Ba2Pd4AuBi3 (P-4m2)

This crystal was modelled from Ba2Pd4AuSb3 (P-4m2) by replacing Sb by Bi.

r2SCAN: meta-GGA DFT (our DFT code), gave the structure
HSE06: hybrid DFT (our DFT code), relaxed for itself
PBEsol: plane-wave DFT (our DFT code), relaxed for itself

Computing times, on virtual CPUs of a shared Intel Xeon server
Method | k-points | One run
r2SCAN (our DFT code) | 7×7×3 | 3 min on 1 CPU
r2SCAN (VASP) | 7×7×3 | not given
PBEsol (our DFT code) | 7×7×3 | 2.4 min on 1 CPU
r2SCAN+SOC (our DFT code) | 7×7×3 | 5 min on 2 CPUs
HSE06 (our DFT code) | 7×7×3 | 3.9 min on 8 CPUs
One run is the wall time to compute the 10-atom cell from scratch, at fixed geometry with those k-points, plus any analysis of its bands, orbitals and charges, which differs between methods.

A machine-learned potential finds that this structure, once disturbed, distorts and gains at least 6 meV per atom. HSE06 tends to make a metal's bands too wide and its moments too large, so a GGA is often nearer to measurement. The density of states is a broadened average over interpolated bands, and can be 20% or more from the value at the Fermi level itself.

The crystal is tetragonal (P-4m2). Its primitive cell in JSON:
{"lattice_angstrom": [[4.8749, 0.0, 0.0], [0.0, 4.8749, 0.0], [0.0, 0.0, 10.734]], "species": ["Pd", "Pd", "Pd", "Pd", "Bi", "Bi", "Bi", "Ba", "Ba", "Au"], "fractional": [[0.0, 0.0, 0.0], [0.5, 0.5, 0.0], [0.0, 0.5, 0.6196], [0.5, 0.0, 0.3804], [0.0, 0.0, 0.5], [0.0, 0.5, 0.8762], [0.5, 0.0, 0.1238], [0.0, 0.5, 0.254], [0.5, 0.0, 0.746], [0.5, 0.5, 0.5]]}

Formation energy (eV/atom): r2SCAN gives −0.653, HSE06 gives −0.740, PBEsol gives −0.593
Volume per atom (Å³): r2SCAN gives 25.51, HSE06 gives 25.41, PBEsol gives 24.65
Density of states at E_F (states/eV per atom): r2SCAN gives 0.47, HSE06 gives 0.39, PBEsol gives 0.48
Highest phonon at Γ (cm⁻¹): PBEsol gives 156

It has no band gap in r2SCAN, and the states at the Fermi level are mainly Bi p and Pd d. It has none in HSE06 either.

At 0 K, PBEsol finds it unstable, with imaginary vibration at the zone centre (down to 40i cm⁻¹).